Relaxed structures: SnPS3

The amount of Al in SnPS3 was varied, by putting it in place of one Sn atom (9-fold site) in cells of 40 and 20 atoms. In each cell the atoms and the lattice relaxed.

SnPS3 (Pc), relaxed in r2SCAN+rVV10:
{"group": "Pc", "cell": {"a": 6.537, "b": 7.463, "c": 11.524, "beta": 123.84}, "sites": [["P", "2a", 0.1263, 0.3555, 0.814], ["P", "2a", 0.8722, 0.1353, 0.6822], ["S", "2a", 0.1056, 0.0546, 0.1928], ["S", "2a", 0.2834, 0.4352, 0.7109], ["S", "2a", 0.3603, 0.2604, 0.0084], ["S", "2a", 0.6431, 0.2488, 0.4923], ["S", "2a", 0.6995, 0.0477, 0.7727], ["S", "2a", 0.8993, 0.4461, 0.2967], ["Sn", "2a", 0.2512, 0.1313, 0.5455], ["Sn", "2a", 0.8042, 0.3872, 0.0378]]}

Al substituting for Sn (9-fold site) in SnPS3 (Pc), 25% Al, spin-polarized, relaxed in r2SCAN+rVV10:
20
Lattice="-6.4257 0.1766 0.2352 0.2092 -7.477 0.0375 -0.3379 -0.0409 9.9735" pbc="T T T"
S -2.099 -1.969 0.116
Sn -1.183 -6.467 0.539
Sn -4.846 -2.729 0.647
P -4.294 -6.305 1.991
S -0.354 -4.223 2.075
S -5.967 -0.22 2.07
S -2.566 -7.027 2.749
S -3.744 -3.113 3.088
P -5.064 -4.638 3.273
S -5.409 -5.404 5.106
Sn -1.275 -4.281 5.136
S -6.489 -1.781 5.084
Al -5.052 -1.242 6.725
P -1.7 -1.073 6.739
S -3.094 -7.229 6.797
S -4.15 -3.225 7.407
S -0.971 -4.136 7.93
S -6.537 -0.023 7.981
P -2.322 -2.655 8.185
S -4.445 -5.462 10.144

Al substituting for Sn (9-fold site) in SnPS3 (Pc), 25% Al, spin-polarized, relaxed in rVV10:
20
Lattice="-6.5018 0.1794 0.3426 0.2116 -7.5696 0.0322 -0.5109 -0.0395 9.91" pbc="T T T"
S -2.133 -1.96 0.228
Sn -1.217 -6.553 0.483
Sn -4.931 -2.704 0.682
S -0.353 -4.265 2.043
P -4.299 -6.384 2.071
S -5.977 -0.238 2.157
S -2.539 -7.087 2.844
S -3.805 -3.138 3.245
P -5.126 -4.708 3.375
S -0.235 -1.968 4.727
Sn -1.43 -4.4 5.005
S -5.536 -5.504 5.201
S -3.267 -7.318 6.747
Al -5.265 -1.233 6.702
P -1.875 -1.115 6.693
S -4.39 -3.237 7.441
S -1.182 -4.203 7.974
S -6.75 -0.028 8.026
P -2.52 -2.681 8.211
S -4.618 -5.539 10.132
